Orthorhombic MgHg4S4Se from first principles

This crystal was derived from MgZn4S4Se (Imm2; itself made from Zn5S4Se by substitution) by replacing Zn by Hg.

The geometry is from PBEsol (VASP, 450 eV cutoff) under symmetry constraints. Single-point runs followed with the hybrid HSE06 (VASP). Values from the machine-learned potential PET-MAD-S 1.6 follow a separate relaxation.

Computing times, on virtual CPUs of a shared AMD EPYC server
Method | k-points | One run
PBEsol (VASP) | 6×6×6 | 3.1 min on 2 CPUs
r2SCAN (VASP) | 6×6×6 | 3.1 min on 16 CPUs
PBE0 (VASP) | 3×3×3 | 5.1 min on 8 CPUs
HSE06 (VASP) | 3×3×3 | 5.4 min on 8 CPUs
PET-MAD-S 1.6 | n/a | under 1 s on 1 CPU
One run is the wall time to compute the 10-atom cell from scratch, at fixed geometry with those k-points, plus any analysis of its bands, orbitals and charges, which differs between methods.

Spin-orbit coupling is left out of the properties listed below, though the crystal holds Hg. The formation energy's elemental references include the S8 molecule.

Property | Method and value
Band gap (eV) | PBEsol gives 0.00, HSE06 gives 0.79
Formation energy (eV/atom) | PBEsol gives −0.420, PET-MAD-S 1.6 gives −0.515
Volume per atom (Å³) | PBEsol gives 25.53, PET-MAD-S 1.6 gives 26.09
Bulk modulus (GPa) | PBEsol gives 58, PET-MAD-S 1.6 gives 53

It has no band gap in PBEsol. PBE0 typically makes a semiconductor's gap 0.5 eV too wide. The hybrid PBE0 in the program VASP disagrees on the band gap, giving 1.40 eV.

At 0 K, PBEsol finds no imaginary vibration at the zone centre.

data_MgHg4S4Se
_symmetry_space_group_name_H-M 'Imm2'
_symmetry_Int_Tables_number 44
_cell_length_a 4.183
_cell_length_b 4.186
_cell_length_c 29.159
_cell_angle_alpha 90
_cell_angle_beta 90
_cell_angle_gamma 90
loop_
_atom_site_label
_atom_site_fract_x
_atom_site_fract_y
_atom_site_fract_z
Mg1 0 0 0.9022
S1 0.5 0 0.358
S2 0 0.5 0.4463
S3 0 0.5 0.0466
S4 0.5 0 0.1468
Hg1 0 0 0.697
Hg2 0 0 0.3078
Hg3 0 0 0.4963
Hg4 0 0 0.0966
Se1 0 0.5 0.2524